Relaxed structures: ZrSiSe

Films of ZrSiSe were cut with (100) or (101) faces. Each has the bulk's composition, and bare surfaces. The in-plane lattice was held at the bulk's, and all atoms relaxed.

The (100) surface of ZrSiSe (P4/nmm), 12.6 Å film, relaxed in PBEsol (VASP):
21
Lattice="3.6055 0 0 0 8.3005 0 0 0 23.8082" pbc="T T F"
Se 1.803 5.055 6.339
Si 0 0.174 6.549
Zr 1.803 2.256 6.725
Zr 0 6.065 8.151
Si 1.803 8.286 8.233
Se 0 3.189 8.409
Zr 1.803 2.115 10.147
Se 1.803 5.164 10.063
Si 0 8.248 10.085
Se 0 3.144 11.904
Zr 0 6.108 11.904
Si 1.803 8.243 11.904
Zr 1.803 2.115 13.661
Se 1.803 5.164 13.745
Si 0 8.248 13.723
Se 0 3.189 15.4
Si 1.803 8.286 15.575
Zr 0 6.065 15.657
Zr 1.803 2.256 17.083
Si 0 0.174 17.259
Se 1.803 5.055 17.469

The (101) surface of ZrSiSe (P4/nmm), 13.2 Å film, relaxed in PBEsol (VASP):
24
Lattice="9.0498 0 0 0 3.6055 0 0 0 25.3684" pbc="T T F"
Se 2.98 1.803 6.396
Si 8.211 1.803 6.909
Zr 1.361 0 7.664
Zr 5.589 1.803 7.761
Si 7.64 0 8.471
Se 3.991 0 8.965
Se 1.454 1.803 9.742
Si 6.88 1.803 10.213
Zr 8.88 0 11.041
Zr 4.21 1.803 11.024
Si 6.189 0 11.84
Se 2.571 0 12.27
Se 0.038 1.803 13.099
Si 5.469 1.803 13.528
Zr 7.449 0 14.344
Zr 2.778 1.803 14.327
Si 4.779 0 15.156
Se 1.154 0 15.626
Se 7.668 1.803 16.403
Si 4.019 1.803 16.897
Zr 6.069 0 17.608
Zr 1.248 1.803 17.704
Si 3.447 0 18.46
Se 8.678 0 18.972
